Magnetic moments of GdCo2Pb9 (P6/mmm)

The starting structure is that of KCo2In9 (P6/mmm), with K replaced by Gd, and In replaced by Pb.

VASP relaxed the atoms and the lattice in PBE+U, with PBE PAW potentials (Co, Gd, Pb_d), a 520 eV cutoff, Gaussian smearing of 0.1 eV, U = 6 eV on Gd f and 3×3×6 k-points along the computed cell's own vectors. The spins are collinear and spin–orbit coupling is left out, so no moment has an orbital part. An atom's moment is the part within a sphere round it, so the atoms' moments needn't add up to the cell's. In a test, such moments on V to Ni lay typically 0.2 to 0.4 μB from measured ordered moments. In a test, a search of spin orders like the one below ended with antiparallel spins for three in four known antiferromagnets, and with parallel ones for seven in eight ferromagnets.

Computing times, on virtual CPUs of a shared Intel Xeon server
Method | k-points | Work | Runs | Total CPU time
PBE+U (VASP) | 3×3×6 | 1 cell of 12 atoms, relaxed | 16 | 9.8 h
A total includes any relaxation, mostly from another method's geometry, and further runs for band edges, spin states, other properties or references, whose cells and meshes can differ.

A machine-learned potential finds that the relaxed structure, once disturbed, distorts and gains about 105 meV per atom or more. The PBE+U formation energy is against the pure elements, each relaxed by the same method, and has no fitted corrections. In a test on known compounds, such values lay typically 0.05 eV per atom from measured enthalpies, and over 0.18 in one case of ten.

The crystal is hexagonal, P6/mmm (No. 191), with a = 9.406 Å, c = 4.466 Å. These and the sites are of the conventional cell, and the computed one has 12 atoms.

Element | Site | Position | Spin moment in PBE+U (μB)
Co | 2c | 1/3, 2/3, 0 | 0.97
Gd | 1a | 0, 0, 0 | 7.16
Pb | 6m | 0.2038, 0.4077, 1/2 | −0.02
Pb | 3f | 0, 1/2, 0 | −0.02

Property | Method and value
Net spin moment of the 12-atom cell | PBE+U gives 9.52 μB
Formation energy | PBE+U gives 0.255 eV/atom
Volume | PBE+U gives 28.51 Å³ per atom

In PBE+U the state given has parallel spins, and no gap or one of under 0.1 eV. Its spins started with sizes of 2.5 μB on Co and 7 μB on Gd. The crystal was first relaxed from a start with the spin of Gd opposed to those of the 3d metals, and two other patterns of signs were then tried at that geometry. The lower lay 29 meV per atom of Co or Gd below the first state, so it was relaxed in its turn and is the one given. The first had antiparallel spins that don't cancel, with a net moment of 6.67 μB for this cell. An order that wasn't tried may lie lower. The relaxation kept the symmetry of the atoms and their starting spins. Any distortions of under 0.02 Å were then averaged out.

As the formation energy is positive, the crystal is unstable against its elements in this method.